Monoclinic Mn2HfGeN4 from first principles

Mn2HfGeN4 was modelled from Sn2HfGeN4 (Cm; itself made from SnGeN2 by substitution) by replacing Sn by Mn.

r2SCAN: meta-GGA DFT (our DFT code), gave the structure
PBEsol: plane-wave DFT (our DFT code), relaxed for itself

Computing times, on virtual CPUs of a shared AMD EPYC server
Method | k-points | One run
r2SCAN (our DFT code) | 8×8×9 | 3.6 min on 4 CPUs
PBEsol (our DFT code) | 8×8×9 | 3.4 min on 1 CPU
r2SCAN (our DFT code, second run) | 8×8×9 | 2.5 min on 2 CPUs
HSE06 (our DFT code) | 8×8×9 | 1.9 min on 16 CPUs
One run is the wall time to compute the 8-atom cell from scratch, at fixed geometry with those k-points, plus any analysis of its bands, orbitals and charges, which differs between methods.

A machine-learned potential finds that this structure, once disturbed, distorts and gains at least 136 meV per atom. The formation energy's elemental references include antiferromagnetic fcc Mn. The density of states is a broadened average over interpolated bands, and can be 20% or more from the value at the Fermi level itself. Bulk Mn2HfGeN4 was computed with parallel spins. At its relaxed geometry under PBEsol, the lower of two antiparallel starts ends about 165 meV per magnetic atom lower, so the moment, gap and stability given are not the ground state's.

The crystal is monoclinic (Cm). Its primitive cell in JSON:
{"lattice_angstrom": [[2.8507, 2.8005, 3.8477], [-2.8507, 2.8005, 3.8477], [0.0, -5.4221, 0.0099]], "species": ["N", "N", "N", "N", "Ge", "Mn", "Mn", "Hf"], "fractional": [[0.1237, 0.1237, 0.7943], [0.8939, 0.8939, 0.0209], [0.9986, 0.4827, 0.4035], [0.4827, 0.9986, 0.4035], [0.118, 0.118, 0.1253], [0.673, 0.673, 0.5995], [0.3253, 0.3253, 0.7674], [0.8848, 0.8848, 0.3857]]}

At 0 K, r2SCAN finds it unstable in this magnetic order.

Method | Formation energy (eV/atom) | Spin moment per atom (μB) | Volume per atom (Å³) | Density of states at E_F (states/eV per atom)
r2SCAN | −0.414 | 1.25 | 14.89 | 0.11
PBEsol | −0.109 | 1.25 | 14.48 | 0.20

It has no band gap in r2SCAN, and the states at the Fermi level are mainly N p and Mn d. In VASP, PBEsol gives a formation energy of −0.169 eV/atom (while in our DFT code it gives −0.109 eV/atom).